Relaxed structures: VCoCu

Films of VCoCu with (100) faces were cut to different thicknesses. Each has the bulk's composition, and bare surfaces. The in-plane lattice was held at the bulk's, and all atoms relaxed.

The (100) surface of VCoCu (I4mm), 4.5 Å film, spin-polarized, relaxed in PBE (GPAW):
9
Lattice="7.9534 0 0 0 3.0105 0 0 0 16.0041" pbc="T T F"
Cu 6.653 1.505 6.332
Co 1.175 1.505 6.617
V 4.097 1.505 6.88
Cu 2.484 0 8.002
Co 5.497 0 8.002
V 7.937 0 8.002
V 4.097 1.505 9.124
Co 1.175 1.505 9.387
Cu 6.653 1.505 9.672

The (100) surface of VCoCu (I4mm), 6.0 Å film, spin-polarized, relaxed in PBE (GPAW):
12
Lattice="7.9534 0 0 0 3.0105 0 0 0 17.5062" pbc="T T F"
Cu 6.661 1.505 6.416
V 3.999 1.505 6.622
Co 1.306 1.505 6.683
Co 5.188 0 7.847
V 0.103 0 7.9
Cu 2.628 0 8.118
Cu 6.605 1.505 9.388
V 4.079 1.505 9.606
Co 1.211 1.505 9.659
Co 5.282 0 10.824
V 0.022 0 10.884
Cu 2.684 0 11.09

The (100) surface of VCoCu (I4mm), 7.5 Å film, spin-polarized, relaxed in PBE (GPAW):
15
Lattice="7.9534 0 0 0 3.0105 0 0 0 19.0082" pbc="T T F"
Cu 6.674 1.505 6.365
Co 1.286 1.505 6.731
V 4.032 1.505 6.66
V 0.036 0 7.946
Co 5.277 0 7.876
Cu 2.63 0 8.135
Co 1.13 1.505 9.504
V 4.117 1.505 9.504
Cu 6.579 1.505 9.504
Cu 2.63 0 10.874
V 0.036 0 11.063
Co 5.277 0 11.132
Co 1.286 1.505 12.277
V 4.032 1.505 12.348
Cu 6.674 1.505 12.643
